Computed properties of RbLaSnBr6 (P312)

This crystal was built from RbScSnBr6 (P312) by replacing Sc by La.

Structure relaxed by r2SCAN in our DFT code. Also run on that structure: the hybrid HSE06 (our DFT code). Relaxed separately: PBEsol (our DFT code) and the machine-learned potential MACE-MPA-0.

Computing times, on virtual CPUs of a shared Intel Xeon server
Method | k-points | One run
r2SCAN (our DFT code) | 4×4×4 | 2.2 min on 1 CPU
PBEsol (our DFT code) | 4×4×4 | 1.7 min on 1 CPU
r2SCAN+SOC (our DFT code) | 4×4×4 | 2.7 min on 2 CPUs
TASK (VASP) | 4×4×4 | not given
HSE06 (our DFT code) | 2×2×2 | 83 s on 1 CPU
HSE03 (VASP) | 2×2×2 | not given
HSE06+BSE (VASP) | 4×4×3 | not given
MACE-MPA-0 | n/a | under 1 s on 1 CPU
One run is the wall time to compute the 9-atom cell from scratch, at fixed geometry with those k-points, plus any analysis of its bands, orbitals and charges, which differs between methods. The time of a method with +BSE in its name includes its semilocal bands and screening, but not the run whose gap it borrows.

The formation energy's elemental references include the Br2 molecule.

The crystal is trigonal (P312). Its primitive cell in fractional coordinates:
a, b, c = 7.741, 7.741, 7.256 Å; α, β, γ = 90°, 90°, 120°
La 0.3333 0.6667 0.5
Br 0.0028 0.3712 0.2692
Br 0.6288 0.6317 0.2692
Br 0.3683 0.9972 0.2692
Br 0.6288 0.9972 0.7308
Br 0.3683 0.3712 0.7308
Br 0.0028 0.6317 0.7308
Rb 0 0 0
Sn 0.6667 0.3333 0.5

Rb has 6 Br at 3.47 Å; La has 6 Br at 2.95 Å; Sn has 6 Br at 2.98 Å.

At 0 K, r2SCAN finds a vibration that is very soft or unstable.

Property | r2SCAN | HSE06 | PBEsol | MACE-MPA-0
Band gap (eV) | 3.44 | 4.27 | 3.11 | n/a
Formation energy (eV/atom) | −1.853 | n/a | −1.675 | −1.746
Volume per atom (Å³) | 41.84 | n/a | 40.70 | 44.76
Bulk modulus (GPa) | n/a | n/a | 10 | 8
Long-wavelength refractive index | 1.79 | n/a | 1.85 | n/a
Shear modulus (GPa) | n/a | n/a | 3 | 4
Debye temperature from elasticity (K) | n/a | n/a | 90 | 100

In r2SCAN the gap is direct; the valence edge is mainly Br p and Sn s; the conduction edge is mainly La f.